Crystal record: Sc5ZrRh4 (P4/mmm)

The starting structure is a calculated one from the Alexandria database (agm003647429).

We optimised the atoms and lattice with plane-wave r2SCAN in our DFT code, keeping the symmetry. We then ran the hybrid HSE06 (our DFT code) on the result. For comparison we relaxed it with PBEsol (our DFT code) and the machine-learned potential PET-OMat-S.

Computing times, on virtual CPUs of a shared Intel Xeon server
Method | k-points | One run
r2SCAN (our DFT code) | 10×10×2 | 1.9 min on 1 CPU
r2SCAN (VASP) | 10×10×2 | not given
PBEsol (our DFT code) | 10×10×2 | 82 s on 1 CPU
r2SCAN+SOC (our DFT code) | 10×10×2 | 2.6 min on 2 CPUs
v2-sregTM (VASP) | 10×10×2 | not given
HSE06 (our DFT code) | 10×10×2 | 86 s on 6 CPUs
PET-OMat-S | n/a | under 1 s on 1 CPU
One run is the wall time to compute the 10-atom cell from scratch, at fixed geometry with those k-points, plus any analysis of its bands, orbitals and charges, which differs between methods.

HSE06 tends to make a metal's bands too wide and its moments too large, so a GGA is often nearer to measurement. The density of states is a broadened average over interpolated bands, and can be 20% or more from the value at the Fermi level itself.

Formation energy (eV/atom): r2SCAN gives −0.856, PBEsol gives −0.786, PET-OMat-S gives −0.793
Volume per atom (Å³): r2SCAN gives 17.97, PBEsol gives 17.43, PET-OMat-S gives 18.21
Bulk modulus (GPa): PBEsol gives 123, PET-OMat-S gives 110
Density of states at E_F (states/eV per atom): r2SCAN gives 0.62, HSE06 gives 0.45, PBEsol gives 0.67
Shear modulus (GPa): PBEsol gives 50, PET-OMat-S gives 54
Debye temperature from elasticity (K): PBEsol gives 346, PET-OMat-S gives 361

It has no band gap in r2SCAN. It has none in HSE06 either.

At 0 K, PBEsol finds no imaginary vibration at the zone centre.

data_Sc5ZrRh4
_symmetry_space_group_name_H-M 'P4/mmm'
_symmetry_Int_Tables_number 123
_cell_length_a 3.215
_cell_length_b 3.215
_cell_length_c 17.386
_cell_angle_alpha 90
_cell_angle_beta 90
_cell_angle_gamma 90
loop_
_atom_site_label
_atom_site_fract_x
_atom_site_fract_y
_atom_site_fract_z
Sc1 0 0 0
Sc2 0 0 0.185
Sc3 0 0 0.3689
Zr1 0.5 0.5 0.5
Rh1 0.5 0.5 0.0925
Rh2 0.5 0.5 0.2775